Relaxed structures: LaIrAl2

In LaIrAl2, one Al atom in 16 (site 2 of 2) was replaced by Ni or In. All runs used one cell of 32 atoms, in which the atoms and the lattice relaxed.

LaIrAl2 (R3m), relaxed in HSE06:
{"group": "R3m", "cell": {"a": 4.354, "c": 15.982}, "sites": [["Al", "3a", 0, 0, 0.1971], ["Al", "3a", 0, 0, 0.4695], ["Ir", "3a", 0, 0, 0.8159], ["La", "3a", 0, 0, 0.9999]]}

Ni substituting for Al (site 2 of 2) in LaIrAl2 (R3m), 1 in 16, relaxed in r2SCAN:
{"group": "R3m", "cell": {"a": 8.724, "c": 31.641}, "sites": [["Al", "3a", 0, 0, 0.2369], ["Al", "3a", 0, 0, 0.5994], ["Al", "3a", 0, 0, 0.7322], ["Al", "9b", 0.0034, 0.5017, 0.5981], ["Al", "9b", 0.0064, 0.5032, 0.7396], ["Al", "9b", 0.1673, 0.3345, 0.5671], ["Al", "9b", 0.1683, 0.3366, 0.4322], ["Ir", "3a", 0, 0, 0.409], ["Ir", "3a", 0, 0, 0.9088], ["Ir", "9b", 0.005, 0.5025, 0.4062], ["Ir", "9b", 0.1667, 0.3334, 0.2405], ["La", "3a", 0, 0, 0.0033], ["La", "3a", 0, 0, 0.5002], ["La", "9b", 0.0033, 0.5017, 0.0005], ["La", "9b", 0.1727, 0.3454, 0.831], ["Ni", "3a", 0, 0, 0.0945]]}

Ni substituting for Al (site 2 of 2) in LaIrAl2 (R3m), 1 in 16, relaxed in PBEsol:
{"group": "R3m", "cell": {"a": 8.709, "c": 30.812}, "sites": [["Al", "3a", 0, 0, 0.2701], ["Al", "3a", 0, 0, 0.3997], ["Al", "3a", 0, 0, 0.7614], ["Al", "9b", 0.0016, 0.5008, 0.7683], ["Al", "9b", 0.0062, 0.5031, 0.8996], ["Al", "9b", 0.1695, 0.3389, 0.7342], ["Al", "9b", 0.1704, 0.3409, 0.5935], ["Ir", "3a", 0, 0, 0.0923], ["Ir", "3a", 0, 0, 0.5914], ["Ir", "9b", 0, 0.5, 0.0933], ["Ir", "9b", 0.1697, 0.3394, 0.9278], ["La", "3a", 0, 0, 0.5], ["La", "3a", 0, 0, 0.9967], ["La", "9b", 0.0193, 0.5096, 0.5019], ["La", "9b", 0.1698, 0.3397, 0.3327], ["Ni", "3a", 0, 0, 0.9044]]}

Ni substituting for Al (site 2 of 2) in LaIrAl2 (R3m), 1 in 16, relaxed in HSE06:
{"group": "R3m", "cell": {"a": 8.726, "c": 31.351}, "sites": [["Al", "3a", 0, 0, 0.2683], ["Al", "3a", 0, 0, 0.4002], ["Al", "3a", 0, 0, 0.7628], ["Al", "9b", 0.0011, 0.5005, 0.7663], ["Al", "9b", 0.003, 0.5015, 0.9011], ["Al", "9b", 0.1688, 0.3377, 0.7353], ["Al", "9b", 0.1705, 0.3409, 0.5935], ["Ir", "3a", 0, 0, 0.0915], ["Ir", "3a", 0, 0, 0.5907], ["Ir", "9b", 0.1668, 0.3336, 0.4264], ["Ir", "9b", 0.1698, 0.3396, 0.9276], ["La", "3a", 0, 0, 0.4996], ["La", "3a", 0, 0, 0.9962], ["La", "9b", 0.0121, 0.5061, 0.5024], ["La", "9b", 0.1685, 0.337, 0.333], ["Ni", "3a", 0, 0, 0.9036]]}

In substituting for Al (site 2 of 2) in LaIrAl2 (R3m), 1 in 16, relaxed in r2SCAN:
{"group": "R3m", "cell": {"a": 8.739, "c": 32.165}, "sites": [["Al", "3a", 0, 0, 0.2329], ["Al", "3a", 0, 0, 0.5988], ["Al", "3a", 0, 0, 0.7331], ["Al", "9b", 0.0003, 0.5001, 0.0977], ["Al", "9b", 0.0006, 0.5003, 0.2358], ["Al", "9b", 0.167, 0.3339, 0.9313], ["Al", "9b", 0.1673, 0.3345, 0.0676], ["In", "3a", 0, 0, 0.1075], ["Ir", "3a", 0, 0, 0.4095], ["Ir", "3a", 0, 0, 0.9082], ["Ir", "9b", 0.0003, 0.5001, 0.9079], ["Ir", "9b", 0.0071, 0.5036, 0.4057], ["La", "3a", 0, 0, 0.0024], ["La", "3a", 0, 0, 0.5004], ["La", "9b", 0.0121, 0.506, 0.5001], ["La", "9b", 0.1674, 0.3348, 0.3329]]}

In substituting for Al (site 2 of 2) in LaIrAl2 (R3m), 1 in 16, relaxed in PBEsol:
{"group": "R3m", "cell": {"a": 8.732, "c": 31.27}, "sites": [["Al", "3a", 0, 0, 0.2684], ["Al", "3a", 0, 0, 0.3994], ["Al", "3a", 0, 0, 0.7706], ["Al", "9b", 0.0008, 0.5004, 0.2661], ["Al", "9b", 0.0023, 0.5012, 0.401], ["Al", "9b", 0.167, 0.334, 0.2348], ["Al", "9b", 0.167, 0.3341, 0.0976], ["In", "3a", 0, 0, 0.8908], ["Ir", "3a", 0, 0, 0.0918], ["Ir", "3a", 0, 0, 0.5909], ["Ir", "9b", 0.1669, 0.3337, 0.4262], ["Ir", "9b", 0.1701, 0.3402, 0.9278], ["La", "3a", 0, 0, 0.4988], ["La", "3a", 0, 0, 0.9975], ["La", "9b", 0.1667, 0.3334, 0.3339], ["La", "9b", 0.1745, 0.349, 0.8333]]}

In substituting for Al (site 2 of 2) in LaIrAl2 (R3m), 1 in 16, relaxed in HSE06:
{"group": "R3m", "cell": {"a": 8.739, "c": 31.926}, "sites": [["Al", "3a", 0, 0, 0.268], ["Al", "3a", 0, 0, 0.4005], ["Al", "3a", 0, 0, 0.7686], ["Al", "9b", 0.001, 0.5005, 0.4022], ["Al", "9b", 0.0014, 0.5007, 0.2654], ["Al", "9b", 0.1669, 0.3338, 0.0973], ["Al", "9b", 0.1669, 0.3339, 0.2356], ["In", "3a", 0, 0, 0.8919], ["Ir", "3a", 0, 0, 0.0912], ["Ir", "3a", 0, 0, 0.5903], ["Ir", "9b", 0.1668, 0.3335, 0.4256], ["Ir", "9b", 0.1702, 0.3405, 0.9276], ["La", "3a", 0, 0, 0.499], ["La", "3a", 0, 0, 0.997], ["La", "9b", 0.0005, 0.5002, 0.0005], ["La", "9b", 0.1734, 0.3468, 0.8335]]}
